Relaxed structures: Ag11CuSn4

One point defect at a time was put into Ag11CuSn4: Ag vacancy (site 4 of 5); Sn vacancy (site 1 of 2). The perfect cell has 32 atoms. Its lattice was held, and the atoms relaxed.

A neutral Ag vacancy (site 4 of 5) in Ag11CuSn4 (Fmm2), 32-atom cell, relaxed in r2SCAN:
{"group": "Amm2", "cell": {"a": 9.55, "b": 11.89, "c": 10.404}, "sites": [["Ag", "2a", 0, 0, 0.4144], ["Ag", "4d", 0, 0.1221, 0.6699], ["Ag", "4d", 0, 0.1229, 0.1691], ["Ag", "4e", 0.5, 0.1203, 0.1683], ["Ag", "4e", 0.5, 0.1244, 0.6731], ["Ag", "8f", 0.2494, 0.1225, 0.8319], ["Ag", "8f", 0.2516, 0.249, 0.0889], ["Ag", "8f", 0.2528, 0.1233, 0.332], ["Cu", "2a", 0, 0, 0.9126], ["Cu", "2b", 0.5, 0, 0.4144], ["Sn", "4c", 0.2481, 0, 0.0738], ["Sn", "4c", 0.2596, 0, 0.5796], ["Sn", "4d", 0, 0.2442, 0.918], ["Sn", "4e", 0.5, 0.2486, 0.4149]]}

A neutral Ag vacancy (site 4 of 5) in Ag11CuSn4 (Fmm2), 32-atom cell, relaxed in PBE:
{"group": "Amm2", "cell": {"a": 9.684, "b": 11.995, "c": 10.502}, "sites": [["Ag", "2a", 0, 0, 0.4139], ["Ag", "4d", 0, 0.1222, 0.6701], ["Ag", "4d", 0, 0.1225, 0.1687], ["Ag", "4e", 0.5, 0.1206, 0.1696], ["Ag", "4e", 0.5, 0.124, 0.6726], ["Ag", "8f", 0.2493, 0.1229, 0.8317], ["Ag", "8f", 0.2516, 0.2489, 0.0892], ["Ag", "8f", 0.2526, 0.1236, 0.332], ["Cu", "2a", 0, 0, 0.9106], ["Cu", "2b", 0.5, 0, 0.4119], ["Sn", "4c", 0.2489, 0, 0.0732], ["Sn", "4c", 0.2592, 0, 0.5789], ["Sn", "4d", 0, 0.2448, 0.9194], ["Sn", "4e", 0.5, 0.2498, 0.4164]]}

A neutral Sn vacancy (site 1 of 2) in Ag11CuSn4 (Fmm2), 32-atom cell, relaxed in r2SCAN:
31
Lattice="0 5.9449 5.202 0 5.9449 -5.202 -9.55 0 0" pbc="T T T"
Sn -7.188 5.981 -4.403
Sn -2.362 5.981 -4.403
Ag -4.775 7.374 -3.462
Ag 0 4.45 -3.446
Ag 0 7.403 -3.41
Ag -4.775 4.468 -3.344
Ag -7.058 4.413 -1.722
Ag -2.492 4.413 -1.722
Ag -7.13 7.399 -1.749
Ag -2.419 7.399 -1.749
Sn 0 2.897 -0.853
Ag 0 5.899 -0.879
Cu -4.775 5.974 -0.868
Sn -4.775 8.872 -0.93
Sn 0 8.979 -0.896
Sn -7.042 5.907 0.792
Sn -2.508 5.907 0.792
Ag -7.132 2.965 0.897
Ag -2.418 2.965 0.897
Ag -7.121 8.931 0.917
Ag -2.429 8.931 0.917
Ag -4.775 4.444 1.693
Ag 0 7.406 1.723
Ag 0 4.544 1.807
Ag -4.775 7.507 1.836
Ag -7.176 7.423 3.424
Ag -2.374 7.423 3.424
Ag -7.156 4.474 3.453
Ag -2.394 4.474 3.453
Ag -4.775 6.03 4.32
Cu 0 5.966 4.33

A neutral Sn vacancy (site 1 of 2) in Ag11CuSn4 (Fmm2), 32-atom cell, relaxed in PBE:
31
Lattice="0 5.9973 5.251 0 5.9973 -5.251 -9.684 0 0" pbc="T T T"
Sn -7.29 6.024 -4.445
Sn -2.394 6.024 -4.445
Ag 0 4.494 -3.476
Ag -4.842 7.446 -3.489
Ag -4.842 4.507 -3.378
Ag 0 7.472 -3.447
Ag -7.231 7.472 -1.768
Ag -2.453 7.472 -1.768
Ag -7.161 4.456 -1.735
Ag -2.523 4.456 -1.735
Cu -4.842 6.01 -0.906
Ag 0 5.96 -0.892
Sn -4.842 8.954 -0.912
Sn 0 9.058 -0.887
Sn 0 2.931 -0.842
Sn -7.15 5.969 0.799
Sn -2.534 5.969 0.799
Ag -7.226 2.99 0.905
Ag -2.458 2.99 0.905
Ag -7.229 9.007 0.928
Ag -2.456 9.007 0.928
Ag -4.842 4.488 1.701
Ag 0 4.568 1.817
Ag 0 7.465 1.756
Ag -4.842 7.566 1.851
Ag -7.256 4.51 3.478
Ag -2.428 4.51 3.478
Ag -7.272 7.494 3.467
Ag -2.412 7.494 3.467
Cu 0 6.014 4.335
Ag -4.842 6.072 4.357
